Computed properties of Au2Cu3NiBi2 (Amm2)

Au2Cu3NiBi2 was built from Au2Cu3NiSn2 (Amm2; itself made from Cu3Sn by substitution) by replacing Sn by Bi.

Our DFT code relaxed the cell in r2SCAN, with our DFT code's soft PAW datasets, plane waves to 500 eV, Gaussian smearing of 0.1 eV. A copy was also relaxed with the hybrid HSE06 (our DFT code), PBEsol (our DFT code) and the hybrid HSE12+SOC (our DFT code).

Computing times, on virtual CPUs of a shared AMD EPYC server
Method | k-points | One run
r2SCAN (our DFT code) | 8×7×7 | 2.2 min on 1 CPU
PBEsol (our DFT code) | 8×7×7 | 1.9 min on 1 CPU
MS-PBEl (VASP) | 8×7×7 | not given
r2SCAN+rVV10 (our DFT code) | 8×7×7 | 88 s on 1 CPU
HSE06 (our DFT code) | 7×6×6 | 2.5 min on 8 CPUs
HSE12+SOC (our DFT code) | 7×6×6 | 12 min on 16 CPUs
One run is the wall time to compute the 8-atom cell from scratch, at fixed geometry with those k-points, plus any analysis of its bands, orbitals and charges, which differs between methods.

The cell's proportions changed by 25% as it relaxed. The properties listed below are for a state with no moment on Ni. HSE06 tends to make a metal's bands too wide and its moments too large, so a GGA is often nearer to measurement. HSE12+SOC tends to make a metal's bands too wide and its moments too large, so a GGA is often nearer to measurement. HSE12 is a refit of the screened hybrid HSE06, with more exact exchange. The density of states is a broadened average over interpolated bands, and can be 20% or more from the value at the Fermi level itself.

Property | Method and value
Formation energy (eV/atom) | r2SCAN gives 0.167, HSE06 gives 0.093, PBEsol gives 0.113
Volume per atom (Å³) | r2SCAN gives 17.46, HSE06 gives 17.49, PBEsol gives 17.05, HSE12+SOC gives 17.44
Density of states at E_F (states/eV per atom) | r2SCAN gives 0.40, HSE06 gives 0.32, PBEsol gives 0.41, HSE12+SOC gives 0.28
Highest phonon at Γ (cm⁻¹) | PBEsol gives 209

It has no band gap in r2SCAN. It has none in HSE06 or HSE12+SOC either.

At 0 K, r2SCAN finds almost no stiffness against one strain. In r2SCAN it is unstable against its elements.

The crystal is orthorhombic (Amm2). Its primitive cell in fractional coordinates:
a, b, c = 4.151, 6.704, 6.704 Å; α, β, γ = 48.46°, 90°, 90°
Ni 0.5 0.1357 0.1357
Cu 0.5 0.1674 0.6941
Cu 0 0.8753 0.8753
Cu 0.5 0.6941 0.1674
Bi 0.5 0.7053 0.7053
Bi 0 0.3027 0.3027
Au 0 0.3113 0.8082
Au 0 0.8082 0.3113